Relaxed structures: Li4AgCuBi2

One point defect at a time was put into Li4AgCuBi2: Cu vacancy; Ag-on-Cu antisite; Li-on-Ag antisite. The perfect cell has 32 atoms. Its lattice was held, and the atoms relaxed.

A neutral Cu vacancy in Li4AgCuBi2 (R3m), 32-atom cell, relaxed in PBE:
{"group": "R3m", "cell": {"a": 9.47, "c": 23.193}, "sites": [["Ag", "3a", 0, 0, 0.4952], ["Ag", "9b", 0.1671, 0.3342, 0.8322], ["Bi", "3a", 0, 0, 0.3668], ["Bi", "3a", 0, 0, 0.8824], ["Bi", "9b", 0.168, 0.3361, 0.2147], ["Bi", "9b", 0.1702, 0.3405, 0.7047], ["Cu", "9b", 0.1716, 0.3433, 0.3377], ["Li", "3a", 0, 0, 0.107], ["Li", "3a", 0, 0, 0.2384], ["Li", "3a", 0, 0, 0.6294], ["Li", "3a", 0, 0, 0.7502], ["Li", "9b", 0.0015, 0.5008, 0.2474], ["Li", "9b", 0.0023, 0.5011, 0.628], ["Li", "9b", 0.1732, 0.3464, 0.0884], ["Li", "9b", 0.1745, 0.3491, 0.4564]]}

A neutral Ag-on-Cu antisite in Li4AgCuBi2 (R3m), 32-atom cell, relaxed in PBE:
{"group": "R3m", "cell": {"a": 9.47, "c": 23.193}, "sites": [["Ag", "3a", 0, 0, 0.0028], ["Ag", "3a", 0, 0, 0.4982], ["Ag", "9b", 0.1683, 0.3366, 0.8317], ["Bi", "3a", 0, 0, 0.3713], ["Bi", "3a", 0, 0, 0.8755], ["Bi", "9b", 0.0121, 0.506, 0.3714], ["Bi", "9b", 0.1671, 0.3342, 0.2137], ["Cu", "9b", 0.0032, 0.5016, 0.0017], ["Li", "3a", 0, 0, 0.1256], ["Li", "3a", 0, 0, 0.2475], ["Li", "3a", 0, 0, 0.6264], ["Li", "3a", 0, 0, 0.7529], ["Li", "9b", 0.0042, 0.5021, 0.7519], ["Li", "9b", 0.1669, 0.3338, 0.4556], ["Li", "9b", 0.1688, 0.3375, 0.5808], ["Li", "9b", 0.1691, 0.3383, 0.9597]]}

A neutral Li-on-Ag antisite in Li4AgCuBi2 (R3m), 32-atom cell, relaxed in PBE:
{"group": "R3m", "cell": {"a": 9.47, "c": 23.193}, "sites": [["Ag", "9b", 0.1669, 0.3337, 0.8319], ["Bi", "3a", 0, 0, 0.376], ["Bi", "3a", 0, 0, 0.8811], ["Bi", "9b", 0.0018, 0.5009, 0.3705], ["Bi", "9b", 0.171, 0.3419, 0.2116], ["Cu", "3a", 0, 0, 0.0039], ["Cu", "9b", 0.0047, 0.5024, 0.0004], ["Li", "3a", 0, 0, 0.1258], ["Li", "3a", 0, 0, 0.2498], ["Li", "3a", 0, 0, 0.5005], ["Li", "3a", 0, 0, 0.6303], ["Li", "3a", 0, 0, 0.7539], ["Li", "9b", 0.007, 0.5035, 0.7511], ["Li", "9b", 0.1681, 0.3362, 0.5808], ["Li", "9b", 0.1685, 0.337, 0.9593], ["Li", "9b", 0.1697, 0.3394, 0.4541]]}
